Relaxed structures: Ag2PdP2O7

Biaxial strain was applied to Ag2PdP2O7 in the (010) plane. Positive strain is tensile. The atoms and the rest of the lattice relaxed, so that the only stress is the imposed one.

Ag2PdP2O7 (C2/c), relaxed in PBE (VASP):
{"group": "C2/c", "cell": {"a": 16.49, "b": 5.68, "c": 8.622, "beta": 120.89}, "sites": [["Ag", "8f", 0.244, 0.207, 0.7932], ["O", "4e", 0, 0.4706, 0.25], ["O", "8f", 0.1059, 0.1915, 0.5062], ["O", "8f", 0.1065, 0.1888, 0.2045], ["O", "8f", 0.1785, 0.4749, 0.9252], ["P", "8f", 0.102, 0.3392, 0.3504], ["Pd", "4a", 0, 0, 0]]}

Ag2PdP2O7 (C2/c), -2% biaxial strain in the (010) plane, relaxed in PBE (VASP):
{"group": "C2/c", "cell": {"a": 16.161, "b": 5.892, "c": 8.451, "beta": 120.91}, "sites": [["Ag", "8f", 0.2453, 0.2091, 0.2977], ["O", "4e", 0, 0.4645, 0.75], ["O", "8f", 0.1066, 0.1926, 0.0091], ["O", "8f", 0.1074, 0.1897, 0.7021], ["O", "8f", 0.1818, 0.487, 0.4267], ["P", "8f", 0.1033, 0.3354, 0.8512], ["Pd", "4a", 0, 0, 0]]}

Ag2PdP2O7 (C2/c), -1% biaxial strain in the (010) plane, relaxed in PBE (VASP):
{"group": "C2/c", "cell": {"a": 16.326, "b": 5.779, "c": 8.537, "beta": 120.91}, "sites": [["Ag", "8f", 0.2451, 0.2103, 0.295], ["O", "4e", 0, 0.4681, 0.75], ["O", "8f", 0.1063, 0.1922, 0.0076], ["O", "8f", 0.107, 0.1897, 0.7032], ["O", "8f", 0.1801, 0.4803, 0.4261], ["P", "8f", 0.1027, 0.3378, 0.8508], ["Pd", "4a", 0, 0, 0]]}

Ag2PdP2O7 (C2/c), +1% biaxial strain in the (010) plane, relaxed in PBE (VASP):
{"group": "C2/c", "cell": {"a": 16.656, "b": 5.591, "c": 8.71, "beta": 120.91}, "sites": [["Ag", "8f", 0.2411, 0.1958, 0.2916], ["O", "4e", 0, 0.4726, 0.75], ["O", "8f", 0.1054, 0.1909, 0.005], ["O", "8f", 0.106, 0.1872, 0.7059], ["O", "8f", 0.177, 0.4704, 0.4243], ["P", "8f", 0.1013, 0.3402, 0.85], ["Pd", "4a", 0, 0, 0]]}

Ag2PdP2O7 (C2/c), +2% biaxial strain in the (010) plane, relaxed in PBE (VASP):
{"group": "C2/c", "cell": {"a": 16.821, "b": 5.507, "c": 8.796, "beta": 120.91}, "sites": [["Ag", "8f", 0.2348, 0.1698, 0.2905], ["O", "4e", 0, 0.475, 0.75], ["O", "8f", 0.1046, 0.1915, 0.0048], ["O", "8f", 0.105, 0.183, 0.7087], ["O", "8f", 0.1755, 0.4668, 0.4232], ["P", "8f", 0.1005, 0.3409, 0.8502], ["Pd", "4a", 0, 0, 0]]}

Ag2PdP2O7 (C2/c), +2% biaxial strain in the (010) plane, other dimensions held, relaxed in PBE (VASP):
{"group": "C2/c", "cell": {"a": 16.821, "b": 5.679, "c": 8.796, "beta": 120.91}, "sites": [["Ag", "8f", 0.2352, 0.1628, 0.7934], ["O", "4e", 0, 0.4628, 0.25], ["O", "8f", 0.1047, 0.1915, 0.5078], ["O", "8f", 0.1049, 0.1758, 0.2116], ["O", "8f", 0.1755, 0.4795, 0.9227], ["P", "8f", 0.1006, 0.3332, 0.3516], ["Pd", "4a", 0, 0, 0]]}
